Relaxed structures: InGaSe2

Sheets with different numbers of (0001) layers were taken from layered InGaSe2, stacked as in the bulk. Each sheet stands free in vacuum, and its atoms and in-plane lattice relaxed.

A sheet of InGaSe2 (P-3m1), 2 layers, relaxed in PBE+D3(BJ):
8
Lattice="3.8926 0 0 -1.9463 3.3711 0 0 0 26.3574" pbc="T T F"
Se 1.946 1.124 6.495
In 0 2.247 7.86
Ga 0 2.247 10.483
Se 1.946 1.124 11.615
Se 0 2.247 14.743
Ga 1.946 1.124 15.874
In 1.946 1.124 18.498
Se 0 2.247 19.862

A sheet of InGaSe2 (P-3m1), 4 layers, relaxed in PBE+D3(BJ):
16
Lattice="3.8938 0 0 -1.9469 3.3721 0 0 0 42.7678" pbc="T T F"
Se 1.947 1.124 6.514
In 0 2.248 7.878
Ga 0 2.248 10.501
Se 1.947 1.124 11.632
Se 0 2.248 14.753
Ga 1.947 1.124 15.882
In 1.947 1.124 18.504
Se 0 2.248 19.865
Se 1.947 1.124 22.903
In 0 2.248 24.264
Ga 0 2.248 26.886
Se 1.947 1.124 28.015
Se 0 2.248 31.136
Ga 1.947 1.124 32.267
In 1.947 1.124 34.89
Se 0 2.248 36.254
